Computed properties of NaLiBr2 (P4/mmm)

This crystal was modelled from LiCl (Fm-3m) by replacing 50% of the Li by Na in an ordered pattern, then replacing Cl by Br.

Method
We optimised the atoms and lattice with plane-wave PBEsol in Quantum ESPRESSO, keeping the symmetry. We then ran G0W0@PBE (VASP) and the hybrid HSE06 (VASP) on the result. For comparison we relaxed it with the machine-learned potential PET-MAD-S 1.6.

Computing times, on virtual CPUs of a shared server
Method | k-points | One run
PBEsol (Quantum ESPRESSO) | 7×7×5 | 64 s on 1 CPU
HSE06 (VASP) | 4×4×3 | not given
G0W0@PBE (VASP) | 3×3×2 | not given
PET-MAD-S 1.6 | n/a | under 1 s on 1 CPU
One run is the wall time to compute the 4-atom cell from scratch, at fixed geometry with those k-points, plus any analysis of its bands, orbitals and charges, which differs between methods.

A machine-learned potential finds that this structure, once disturbed, distorts and gains at least 5 meV per atom. The G0W0@PBE gap is rough, as its k-mesh is coarse. The formation energy's elemental references include the Br2 molecule.

Structure
data_NaLiBr2
_symmetry_space_group_name_H-M 'P4/mmm'
_symmetry_Int_Tables_number 123
_cell_length_a 4.036
_cell_length_b 4.036
_cell_length_c 5.705
_cell_angle_alpha 90
_cell_angle_beta 90
_cell_angle_gamma 90
loop_
_atom_site_label
_atom_site_fract_x
_atom_site_fract_y
_atom_site_fract_z
Na1 0 0 0
Li1 0.5 0.5 0.5
Br1 0 0 0.5
Br2 0.5 0.5 0

Na has 6 Br at 2.85 Å; Li has 6 Br at 2.85 Å.

Properties
Property | Method and value
Band gap (eV) | PBEsol gives 4.36, G0W0@PBE gives 6.94, HSE06 gives 5.75
Formation energy (eV/atom) | PBEsol gives −1.649, PET-MAD-S 1.6 gives −1.846
Volume per atom (Å³) | PBEsol gives 23.23, PET-MAD-S 1.6 gives 23.70
Mean static permittivity | PBEsol gives 38.0
Bulk modulus (GPa) | PBEsol gives 25, PET-MAD-S 1.6 gives 24
Harmonic-mean electron mass (m_e) | PBEsol gives 0.323

In PBEsol the gap is direct; the valence edge is mainly Br p; the conduction edge is mainly Na s and Br s.

Stability
At 0 K, PBEsol finds no imaginary vibration at the zone centre.